Pt2Pd4In (C2/m)

The starting structure is a calculated one from the Alexandria database (agm005972442).

Structure relaxed by r2SCAN in our DFT code. Also run on that structure: the hybrid HSE06 (our DFT code). Relaxed separately: PBEsol (our DFT code) and the machine-learned potential PET-MAD-S 1.6.

Computing times, on virtual CPUs of a shared AMD EPYC server
Method | k-points | One run
r2SCAN (our DFT code) | 11×11×6 | 2.3 min on 1 CPU
r2SCAN (VASP) | 11×11×6 | not given
PBEsol (our DFT code) | 11×11×6 | 1.7 min on 1 CPU
mBEEF (VASP) | 11×11×6 | not given
r2SCAN+SOC (our DFT code) | 11×11×6 | 2.7 min on 8 CPUs
HSE06 (our DFT code) | 10×10×6 | 66 s on 12 CPUs
PET-MAD-S 1.6 | n/a | under 1 s on 1 CPU
One run is the wall time to compute the 7-atom cell from scratch, at fixed geometry with those k-points, plus any analysis of its bands, orbitals and charges, which differs between methods.

HSE06 tends to make a metal's bands too wide and its moments too large, so a GGA is often nearer to measurement. The density of states is a broadened average over interpolated bands, and can be 20% or more from the value at the Fermi level itself.

data_Pt2Pd4In
_symmetry_space_group_name_H-M 'C2/m'
_symmetry_Int_Tables_number 12
_cell_length_a 8.72
_cell_length_b 3.964
_cell_length_c 6.381
_cell_angle_alpha 90
_cell_angle_beta 99.16
_cell_angle_gamma 90
loop_
_atom_site_label
_atom_site_fract_x
_atom_site_fract_y
_atom_site_fract_z
Pd1 0.7131 0 0.1442
Pd2 0.4287 0 0.2897
In1 0 0 0
Pt1 0.1438 0 0.4319

Property | Method and value
Formation energy (eV/atom) | r2SCAN gives −0.311, PBEsol gives −0.281, PET-MAD-S 1.6 gives −0.319
Volume per atom (Å³) | r2SCAN gives 15.56, PBEsol gives 15.24, PET-MAD-S 1.6 gives 15.60
Bulk modulus (GPa) | PBEsol gives 208, PET-MAD-S 1.6 gives 175
Density of states at E_F (states/eV per atom) | r2SCAN gives 0.87, HSE06 gives 0.52, PBEsol gives 0.96
Shear modulus (GPa) | PBEsol gives 63, PET-MAD-S 1.6 gives 48
Debye temperature from elasticity (K) | PBEsol gives 282, PET-MAD-S 1.6 gives 249
Highest phonon at Γ (cm⁻¹) | PBEsol gives 205, PET-MAD-S 1.6 gives 196

It has no band gap in r2SCAN, and the states at the Fermi level are mainly Pd d and Pt d. It has none in HSE06 either.

At 0 K, PBEsol finds no imaginary vibration at the zone centre.